Relaxed structures: In2Ga2P3As

In In2Ga2P3As, every Ga atom was replaced by B or Al. Each began in the structure of In2Ga2P3As, and the atoms and the lattice relaxed within its symmetry.

In2Ga2P3As (P-4m2), relaxed in r2SCAN (our DFT code):
{"group": "P-4m2", "cell": {"a": 4.038, "c": 11.536}, "sites": [["As", "1c", 0.5, 0.5, 0.5], ["Ga", "2g", 0, 0.5, 0.8867], ["In", "2g", 0, 0.5, 0.3592], ["P", "1b", 0.5, 0.5, 0], ["P", "2e", 0, 0, 0.2257]]}

In2Ga2P3As (P-4m2), relaxed in PBEsol (our DFT code):
{"group": "P-4m2", "cell": {"a": 4.026, "c": 11.481}, "sites": [["As", "1c", 0.5, 0.5, 0.5], ["Ga", "2g", 0, 0.5, 0.8867], ["In", "2g", 0, 0.5, 0.359], ["P", "1b", 0.5, 0.5, 0], ["P", "2e", 0, 0, 0.2257]]}

In2Ga2P3As (P-4m2), relaxed in LDA (Quantum ESPRESSO):
{"group": "P-4m2", "cell": {"a": 3.989, "c": 11.375}, "sites": [["As", "1c", 0.5, 0.5, 0.5], ["Ga", "2g", 0, 0.5, 0.8867], ["In", "2g", 0, 0.5, 0.3589], ["P", "1b", 0.5, 0.5, 0], ["P", "2e", 0, 0, 0.2257]]}

In2Ga2P3As (P-4m2), relaxed in OFR2 (VASP):
{"group": "P-4m2", "cell": {"a": 4.021, "c": 11.491}, "sites": [["As", "1c", 0.5, 0.5, 0.5], ["Ga", "2g", 0, 0.5, 0.8867], ["In", "2g", 0, 0.5, 0.3592], ["P", "1b", 0.5, 0.5, 0], ["P", "2e", 0, 0, 0.2255]]}

In2Ga2P3As (P-4m2), relaxed in HSE06 (our DFT code):
{"group": "P-4m2", "cell": {"a": 4.043, "c": 11.535}, "sites": [["As", "1c", 0.5, 0.5, 0.5], ["Ga", "2g", 0, 0.5, 0.8863], ["In", "2g", 0, 0.5, 0.3595], ["P", "1b", 0.5, 0.5, 0], ["P", "2e", 0, 0, 0.2265]]}

In2Ga2P3As (P-4m2), relaxed in HSE12s (our DFT code):
{"group": "P-4m2", "cell": {"a": 4.039, "c": 11.521}, "sites": [["As", "1c", 0.5, 0.5, 0.5], ["Ga", "2g", 0, 0.5, 0.8862], ["In", "2g", 0, 0.5, 0.3596], ["P", "1b", 0.5, 0.5, 0], ["P", "2e", 0, 0, 0.2267]]}

In2B2P3As (P-4m2), unstable to distortion according to a learned potential, relaxed in PBEsol (our DFT code):
{"group": "P-4m2", "cell": {"a": 3.595, "c": 11.158}, "sites": [["As", "1c", 0.5, 0.5, 0.5], ["B", "2g", 0, 0.5, 0.9059], ["In", "2g", 0, 0.5, 0.339], ["P", "1b", 0.5, 0.5, 0], ["P", "2e", 0, 0, 0.1854]]}

In2B2P3As (P-4m2), unstable to distortion according to a learned potential, relaxed in LDA (Quantum ESPRESSO):
{"group": "P-4m2", "cell": {"a": 3.569, "c": 11.063}, "sites": [["As", "1c", 0.5, 0.5, 0.5], ["B", "2g", 0, 0.5, 0.9057], ["In", "2g", 0, 0.5, 0.3392], ["P", "1b", 0.5, 0.5, 0], ["P", "2e", 0, 0, 0.1858]]}

In2B2P3As (P-4m2), unstable to distortion according to a learned potential, relaxed in OFR2 (VASP):
{"group": "P-4m2", "cell": {"a": 3.617, "c": 11.168}, "sites": [["As", "1c", 0.5, 0.5, 0.5], ["B", "2g", 0, 0.5, 0.9048], ["In", "2g", 0, 0.5, 0.3414], ["P", "1b", 0.5, 0.5, 0], ["P", "2e", 0, 0, 0.1887]]}

In2B2P3As (P-4m2), unstable to distortion according to a learned potential, relaxed in HSE06 (our DFT code):
{"group": "P-4m2", "cell": {"a": 3.614, "c": 11.176}, "sites": [["As", "1c", 0.5, 0.5, 0.5], ["B", "2g", 0, 0.5, 0.9045], ["In", "2g", 0, 0.5, 0.342], ["P", "1b", 0.5, 0.5, 0], ["P", "2e", 0, 0, 0.1888]]}

In2B2P3As (P-4m2), unstable to distortion according to a learned potential, relaxed in HSE12s (our DFT code):
{"group": "P-4m2", "cell": {"a": 3.611, "c": 11.16}, "sites": [["As", "1c", 0.5, 0.5, 0.5], ["B", "2g", 0, 0.5, 0.9044], ["In", "2g", 0, 0.5, 0.3421], ["P", "1b", 0.5, 0.5, 0], ["P", "2e", 0, 0, 0.189]]}

In2Al2P3As (P-4m2), relaxed in r2SCAN (our DFT code):
{"group": "P-4m2", "cell": {"a": 4.05, "c": 11.503}, "sites": [["Al", "2g", 0, 0.5, 0.8865], ["As", "1c", 0.5, 0.5, 0.5], ["In", "2g", 0, 0.5, 0.3591], ["P", "1b", 0.5, 0.5, 0], ["P", "2e", 0, 0, 0.2251]]}

In2Al2P3As (P-4m2), relaxed in PBEsol (our DFT code):
{"group": "P-4m2", "cell": {"a": 4.043, "c": 11.446}, "sites": [["Al", "2g", 0, 0.5, 0.8865], ["As", "1c", 0.5, 0.5, 0.5], ["In", "2g", 0, 0.5, 0.359], ["P", "1b", 0.5, 0.5, 0], ["P", "2e", 0, 0, 0.2254]]}

In2Al2P3As (P-4m2), relaxed in LDA (Quantum ESPRESSO):
{"group": "P-4m2", "cell": {"a": 4.01, "c": 11.35}, "sites": [["Al", "2g", 0, 0.5, 0.8862], ["As", "1c", 0.5, 0.5, 0.5], ["In", "2g", 0, 0.5, 0.3591], ["P", "1b", 0.5, 0.5, 0], ["P", "2e", 0, 0, 0.2258]]}

In2Al2P3As (P-4m2), relaxed in OFR2 (VASP):
{"group": "P-4m2", "cell": {"a": 4.037, "c": 11.46}, "sites": [["Al", "2g", 0, 0.5, 0.8865], ["As", "1c", 0.5, 0.5, 0.5], ["In", "2g", 0, 0.5, 0.3592], ["P", "1b", 0.5, 0.5, 0], ["P", "2e", 0, 0, 0.2253]]}

In2Al2P3As (P-4m2), relaxed in HSE12s (our DFT code):
{"group": "P-4m2", "cell": {"a": 4.045, "c": 11.473}, "sites": [["Al", "2g", 0, 0.5, 0.8864], ["As", "1c", 0.5, 0.5, 0.5], ["In", "2g", 0, 0.5, 0.3591], ["P", "1b", 0.5, 0.5, 0], ["P", "2e", 0, 0, 0.2255]]}

In2Al2P3As (P-4m2), held on the lattice of In2Ga2P3As, relaxed in r2SCAN (our DFT code):
{"group": "P-4m2", "cell": {"a": 4.038, "c": 11.536}, "sites": [["Al", "2g", 0, 0.5, 0.8864], ["As", "1c", 0.5, 0.5, 0.5], ["In", "2g", 0, 0.5, 0.3592], ["P", "1b", 0.5, 0.5, 0], ["P", "2e", 0, 0, 0.2252]]}

In2Al2P3As (P-4m2), held on the lattice of In2Ga2P3As, relaxed in PBEsol (our DFT code):
{"group": "P-4m2", "cell": {"a": 4.026, "c": 11.481}, "sites": [["Al", "2g", 0, 0.5, 0.8864], ["As", "1c", 0.5, 0.5, 0.5], ["In", "2g", 0, 0.5, 0.3591], ["P", "1b", 0.5, 0.5, 0], ["P", "2e", 0, 0, 0.2255]]}

In2Al2P3As (P-4m2), held on the lattice of In2Ga2P3As, relaxed in LDA (Quantum ESPRESSO):
{"group": "P-4m2", "cell": {"a": 3.989, "c": 11.375}, "sites": [["Al", "2g", 0, 0.5, 0.8862], ["As", "1c", 0.5, 0.5, 0.5], ["In", "2g", 0, 0.5, 0.3592], ["P", "1b", 0.5, 0.5, 0], ["P", "2e", 0, 0, 0.2259]]}

In2Al2P3As (P-4m2), held on the lattice of In2Ga2P3As, relaxed in OFR2 (VASP):
{"group": "P-4m2", "cell": {"a": 4.021, "c": 11.491}, "sites": [["Al", "2g", 0, 0.5, 0.8864], ["As", "1c", 0.5, 0.5, 0.5], ["In", "2g", 0, 0.5, 0.3593], ["P", "1b", 0.5, 0.5, 0], ["P", "2e", 0, 0, 0.2254]]}

In2Al2P3As (P-4m2), held on the lattice of In2Ga2P3As, relaxed in HSE06 (our DFT code):
{"group": "P-4m2", "cell": {"a": 4.043, "c": 11.535}, "sites": [["Al", "2g", 0, 0.5, 0.8864], ["As", "1c", 0.5, 0.5, 0.5], ["In", "2g", 0, 0.5, 0.3592], ["P", "1b", 0.5, 0.5, 0], ["P", "2e", 0, 0, 0.2255]]}

In2Al2P3As (P-4m2), held on the lattice of In2Ga2P3As, relaxed in HSE12s (our DFT code):
{"group": "P-4m2", "cell": {"a": 4.039, "c": 11.521}, "sites": [["Al", "2g", 0, 0.5, 0.8864], ["As", "1c", 0.5, 0.5, 0.5], ["In", "2g", 0, 0.5, 0.3593], ["P", "1b", 0.5, 0.5, 0], ["P", "2e", 0, 0, 0.2256]]}
